Relaxed structures: Sn2PtSSe5

One point defect at a time was put into Sn2PtSSe5: Se-on-Sn antisite (site 1 of 2); S-on-Sn antisite (site 2 of 2). The perfect cell has 36 atoms. Its lattice was held, and the atoms relaxed.

Sn2PtSSe5 (P3m1), relaxed in rev-vdW-DF2 (VASP):
{"group": "P3m1", "cell": {"a": 3.801, "c": 17.038}, "sites": [["Pt", "1b", "1/3", "2/3", 0.672], ["S", "1c", "2/3", "1/3", 0.739], ["Se", "1a", 0, 0, 0.2515], ["Se", "1a", 0, 0, 0.5981], ["Se", "1a", 0, 0, 0.8889], ["Se", "1c", "2/3", "1/3", 0.0788], ["Se", "1c", "2/3", "1/3", 0.4419], ["Sn", "1b", "1/3", "2/3", 0.3463], ["Sn", "1b", "1/3", "2/3", 0.9835]]}

A neutral Se-on-Sn antisite (site 1 of 2) in Sn2PtSSe5 (P3m1), 36-atom cell, relaxed in rev-vdW-DF2 (VASP):
{"group": "P3m1", "cell": {"a": 7.602, "c": 17.038}, "sites": [["Pt", "1a", 0, 0, 0.6731], ["Pt", "3d", 0.0004, 0.5002, 0.6734], ["S", "1c", "2/3", "1/3", 0.7413], ["S", "3d", 0.1666, 0.3333, 0.7401], ["Se", "1a", 0, 0, 0.9816], ["Se", "1b", "1/3", "2/3", 0.2502], ["Se", "1b", "1/3", "2/3", 0.5994], ["Se", "1b", "1/3", "2/3", 0.8891], ["Se", "1c", "2/3", "1/3", 0.078], ["Se", "1c", "2/3", "1/3", 0.4412], ["Se", "3d", 0.1646, 0.3291, 0.0779], ["Se", "3d", 0.1668, 0.3337, 0.4413], ["Se", "3d", 0.3301, 0.165, 0.8886], ["Se", "3d", 0.3333, 0.1667, 0.2507], ["Se", "3d", 0.3337, 0.1669, 0.5993], ["Sn", "1a", 0, 0, 0.3456], ["Sn", "3d", 0.0007, 0.5003, 0.9835], ["Sn", "3d", 0.5, 0, 0.3455]]}

A neutral S-on-Sn antisite (site 2 of 2) in Sn2PtSSe5 (P3m1), 36-atom cell, relaxed in rev-vdW-DF2 (VASP):
{"group": "P3m1", "cell": {"a": 7.602, "c": 17.038}, "sites": [["Pt", "1a", 0, 0, 0.6695], ["Pt", "3d", 0.5001, 0.0003, 0.6692], ["S", "1a", 0, 0, 0.3487], ["S", "1c", "2/3", "1/3", 0.736], ["S", "3d", 0.167, 0.334, 0.7363], ["Se", "1b", "1/3", "2/3", 0.253], ["Se", "1b", "1/3", "2/3", 0.5938], ["Se", "1b", "1/3", "2/3", 0.8901], ["Se", "1c", "2/3", "1/3", 0.0814], ["Se", "1c", "2/3", "1/3", 0.4419], ["Se", "3d", 0.1615, 0.323, 0.4413], ["Se", "3d", 0.1665, 0.333, 0.0802], ["Se", "3d", 0.3197, 0.1598, 0.2552], ["Se", "3d", 0.3331, 0.1666, 0.5956], ["Se", "3d", 0.3342, 0.1671, 0.8901], ["Sn", "1a", 0, 0, 0.9845], ["Sn", "3d", 0.0001, 0.5, 0.3472], ["Sn", "3d", 0.0001, 0.5001, 0.9851]]}
